Relaxed structures: SnSi3Ge4

Biaxial strain was applied to SnSi3Ge4 in the (001) plane. Positive strain is tensile. The atoms and the rest of the lattice relaxed, so that the only stress is the imposed one.

SnSi3Ge4 (Amm2), -1% biaxial strain in the (001) plane, relaxed in PBE (VASP):
{"group": "Amm2", "cell": {"a": 4.02, "b": 8.057, "c": 11.588}, "sites": [["Ge", "2a", 0, 0, 0.1237], ["Ge", "2a", 0, 0, 0.6392], ["Ge", "4e", 0.5, 0.238, 0.8691], ["Si", "2b", 0.5, 0, 0.9984], ["Si", "4d", 0, 0.25, 0.7502], ["Sn", "2b", 0.5, 0, 0.5001]]}

SnSi3Ge4 (Amm2), -2% biaxial strain in the (001) plane, relaxed in PBE (VASP):
{"group": "Amm2", "cell": {"a": 3.979, "b": 7.976, "c": 11.671}, "sites": [["Ge", "2a", 0, 0, 0.1233], ["Ge", "2a", 0, 0, 0.6396], ["Ge", "4e", 0.5, 0.2382, 0.8691], ["Si", "2b", 0.5, 0, 0.9981], ["Si", "4d", 0, 0.2494, 0.2502], ["Sn", "2b", 0.5, 0, 0.5004]]}

SnSi3Ge4 (Amm2), -3% biaxial strain in the (001) plane, relaxed in PBE (VASP):
{"group": "Amm2", "cell": {"a": 3.939, "b": 7.894, "c": 11.755}, "sites": [["Ge", "2a", 0, 0, 0.123], ["Ge", "2a", 0, 0, 0.64], ["Ge", "4e", 0.5, 0.2386, 0.869], ["Si", "2b", 0.5, 0, 0.9978], ["Si", "4d", 0, 0.2487, 0.2502], ["Sn", "2b", 0.5, 0, 0.5008]]}

SnSi3Ge4 (Amm2), -3% biaxial strain in the (001) plane, other dimensions held, relaxed in PBE (VASP):
{"group": "Amm2", "cell": {"a": 3.939, "b": 7.894, "c": 11.507}, "sites": [["Ge", "2a", 0, 0, 0.1233], ["Ge", "2a", 0, 0, 0.6399], ["Ge", "4e", 0.5, 0.238, 0.8689], ["Si", "2b", 0.5, 0, 0.9983], ["Si", "4d", 0, 0.2487, 0.2502], ["Sn", "2b", 0.5, 0, 0.5003]]}
